Relaxed structures: Sr2FeO3Cl

The amount of N in Sr2FeO3Cl was varied, by putting it in place of one O atom (next to 2 Fe) in cells of 28 and 14 atoms. In each cell the atoms and the lattice relaxed.

N substituting for O (next to 2 Fe) in Sr2FeO3Cl (P4/nmm), 8.33% N, spin-polarized, relaxed in PBEsol (VASP):
28
Lattice="-0.0211 0 -5.4615 -5.4615 0 -0.0211 2.7413 14.361 2.7413" pbc="T T T"
Fe -1.33 2.975 -4.152
O -1.396 1.07 -4.086
Sr -4.081 1.393 -4.081
Sr -4.094 4.926 -4.094
Cl -1.373 6.129 -4.109
O -2.741 3.271 -2.741
O -0.011 3.294 -2.731
O -2.741 11.083 -2.741
O -0.011 11.072 -2.731
O -4.086 1.07 -1.396
Sr -1.401 1.393 -1.401
Sr -1.388 4.926 -1.388
Cl -4.109 6.129 -1.373
Cl -1.372 8.28 -1.372
Sr 1.36 9.423 -1.36
Fe -1.37 11.373 -1.37
Sr 1.362 12.989 -1.362
O -1.369 13.275 -1.369
Fe -4.152 2.975 -1.33
N 0 3.221 0
O -2.731 3.294 -0.011
O -2.731 11.072 -0.011
O 0 11.081 0
Cl 1.372 8.28 1.372
Sr -1.36 9.423 1.36
Fe 1.37 11.373 1.37
Sr -1.362 12.989 1.362
O 1.369 13.275 1.369

N substituting for O (next to 2 Fe) in Sr2FeO3Cl (P4/nmm), 16.7% N, spin-polarized, relaxed in PBEsol (VASP):
14
Lattice="2.7647 0 2.7647 2.679 0 -2.679 0 14.4367 0" pbc="T T T"
O 1.339 1.065 -1.339
Fe 1.339 2.971 -1.339
Cl 1.339 6.19 -1.339
Sr 1.339 9.47 -1.339
Sr 1.339 13.065 -1.339
N 0 3.273 0
O 2.722 3.265 0.043
O 2.722 11.117 0.043
O 0 11.159 0
Sr 1.382 1.406 1.382
Sr 1.382 4.953 1.382
Cl 1.382 8.344 1.382
Fe 1.382 11.442 1.382
O 1.382 13.336 1.382
